Relaxed structures: LaYO3

Biaxial strain was applied to LaYO3 in the (11-20) plane. Positive strain is tensile. The atoms and the rest of the lattice relaxed, so that the only stress is the imposed one.

LaYO3 (P3m1), -1.2% biaxial strain in the (11-20) plane, relaxed in PBE (VASP):
{"group": "Cm", "cell": {"a": 6.523, "b": 3.859, "c": 5.975, "beta": 90.0}, "sites": [["La", "2a", 0.1644, 0.5, 0.2316], ["O", "2a", 0.0019, 0, 0.3664], ["O", "2a", 0.1666, 0.5, 0.665], ["O", "2a", 0.3298, 0, 0.9989], ["Y", "2a", 0.004, 0, 0.7381]]}

LaYO3 (P3m1), -2.4% biaxial strain in the (11-20) plane, relaxed in PBE (VASP):
{"group": "Cm", "cell": {"a": 6.444, "b": 3.908, "c": 5.902, "beta": 90.0}, "sites": [["La", "2a", 0.1621, 0.5, 0.2315], ["O", "2a", 0.004, 0, 0.3654], ["O", "2a", 0.166, 0.5, 0.6657], ["O", "2a", 0.3271, 0, 0.998], ["Y", "2a", 0.0075, 0, 0.7394]]}

LaYO3 (P3m1), -3.6% biaxial strain in the (11-20) plane, relaxed in PBE (VASP):
{"group": "Cm", "cell": {"a": 6.365, "b": 3.959, "c": 5.829, "beta": 90.0}, "sites": [["La", "2a", 0.1597, 0.5, 0.2314], ["O", "2a", 0.0063, 0, 0.3641], ["O", "2a", 0.1651, 0.5, 0.6666], ["O", "2a", 0.3251, 0, 0.9972], ["Y", "2a", 0.0105, 0, 0.7407]]}

LaYO3 (P3m1), -3.6% biaxial strain in the (11-20) plane, other dimensions held, relaxed in PBE (VASP):
{"group": "Cm", "cell": {"a": 6.365, "b": 3.812, "c": 5.829, "beta": 90.0}, "sites": [["La", "2a", 0.1637, 0.5, 0.2308], ["O", "2a", 0.0036, 0, 0.3662], ["O", "2a", 0.1655, 0.5, 0.6647], ["O", "2a", 0.3291, 0, 0.9949], ["Y", "2a", 0.0048, 0, 0.7434]]}
